Computed properties of Ir3PtCoNi (Pm)

This crystal was built from Ru3PtNi2 (P3m1; itself made from Ru by substitution) by replacing Ru by Ir, then making a 1 + 1 superlattice of Ni and Co (11-20) planes.

Method
Our DFT code relaxed the cell in PBEsol, with our DFT code's soft PAW datasets, plane waves to 420 eV, Gaussian smearing of 0.1 eV. That geometry also served for the hybrid HSE06 (our DFT code). A copy was also relaxed with the machine-learned potential PET-OMat-S.

Computing times, on virtual CPUs of a shared AMD EPYC server
Method | k-points | One run
PBEsol (our DFT code) | 12×7×3 | 3.4 min on 12 CPUs
r2SCAN (VASP) | 12×7×3 | not given
TASK (VASP) | 12×7×3 | not given
HSE06 (our DFT code) | 11×7×3 | 8.5 min on 16 CPUs
PET-OMat-S | n/a | under 1 s on 1 CPU
PBEsol+DMFT (w2dynamics) | 14×8×4 | not given
One run is the wall time to compute the 12-atom cell from scratch, at fixed geometry with those k-points, plus any analysis of its bands, orbitals and charges, which differs between methods. DMFT's k-points and times are for primitive cells, which can have fewer atoms, and one run covers its bands and all the iterations of its loop.

HSE06 tends to make a metal's bands too wide and its moments too large, so a GGA is often nearer to measurement. Bulk Ir3PtCoNi (1 + 1 superlattice) was computed with parallel spins. At its relaxed geometry under PBEsol, the lower of two antiparallel starts ends within 15 meV per magnetic atom, so the true order is left open.

Structure
The crystal is monoclinic (Pm). Its primitive cell in POSCAR format:
Ir3PtCoNi
1.0
0 0 -2.6848
0.0025 -4.6477 0
-12.7761 0.0069 0
Co Ni Ir Pt
2 2 6 2
Direct
0 0.9976 0.2575
0 0.6702 0.4024
0.5 0.5004 0.2573
0.5 0.1668 0.4026
0 0.665 0.0969
0.5 0.1665 0.0983
0 0.6666 0.7509
0.5 0.1664 0.7516
0 0 0.9236
0.5 0.5002 0.923
0 0.0003 0.5688
0.5 0.4999 0.5672

Properties
Property | PBEsol | HSE06 | PET-OMat-S
Formation energy (eV/atom) | 0.096 | n/a | 0.077
Spin moment per atom (μB) | 0.48 | 0.57 | n/a
Volume per atom (Å³) | 13.29 | n/a | 13.76
Bulk modulus (GPa) | n/a | n/a | 263

It has no band gap in PBEsol. It has none in HSE06 either. Dynamical mean-field theory (PBEsol+DMFT in w2dynamics; U = 7.3 eV and J = 0.88 eV on Co d; U = 8.5 eV and J = 0.93 eV on Ni d) describes the paramagnet at 600 K. Such results depend on U and J. The paramagnet is a metal whose quasiparticles are damped, so its mass enhancement is rough. It has a mass enhancement of 2.1 and unscreened d moments of up to 1.4 μB.

Stability
At 0 K, PET-OMat-S finds no imaginary vibration at the zone centre. In PBEsol it is unstable against its elements.